Relaxed structures: WTiO4

Hydrostatic pressure was applied to WTiO4. The atoms and the lattice relaxed at each pressure.

WTiO4 (Cmmm), at 2 GPa, relaxed in PBEsol:
{"group": "Cmmm", "cell": {"a": 6.606, "b": 6.832, "c": 2.827}, "sites": [["O", "4h", 0.2052, 0.5, 0.5], ["O", "4i", 0, 0.2092, 0], ["Ti", "2b", 0, 0.5, 0], ["W", "2d", 0, 0, 0.5]]}

WTiO4 (Cmmm), at 4 GPa, relaxed in PBEsol:
{"group": "Cmmm", "cell": {"a": 6.592, "b": 6.813, "c": 2.82}, "sites": [["O", "4h", 0.2052, 0.5, 0.5], ["O", "4i", 0, 0.2097, 0], ["Ti", "2b", 0, 0.5, 0], ["W", "2d", 0, 0, 0.5]]}

WTiO4 (Cmmm), at 6 GPa, relaxed in PBEsol:
{"group": "Cmmm", "cell": {"a": 6.577, "b": 6.796, "c": 2.813}, "sites": [["O", "4h", 0.2052, 0.5, 0.5], ["O", "4i", 0, 0.2101, 0], ["Ti", "2b", 0, 0.5, 0], ["W", "2d", 0, 0, 0.5]]}

WTiO4 (Cmmm), at 8 GPa, relaxed in PBEsol:
{"group": "Cmmm", "cell": {"a": 6.564, "b": 6.779, "c": 2.807}, "sites": [["O", "4h", 0.2052, 0.5, 0.5], ["O", "4i", 0, 0.2104, 0], ["Ti", "2b", 0, 0.5, 0], ["W", "2d", 0, 0, 0.5]]}
